Relaxed structures: In2NAs

In In2NAs, every As atom was replaced by P or Sb. Each began in the structure of In2NAs, and the atoms and the lattice relaxed within its symmetry.

In2NP (P3m1), held on the lattice of In2NAs, relaxed in PBEsol (Quantum ESPRESSO):
{"group": "P3m1", "cell": {"a": 3.857, "c": 6.576}, "sites": [["In", "1a", 0, 0, 0.0421], ["In", "1b", "1/3", "2/3", 0.4709], ["N", "1a", 0, 0, 0.376], ["P", "1b", "1/3", "2/3", 0.871]]}
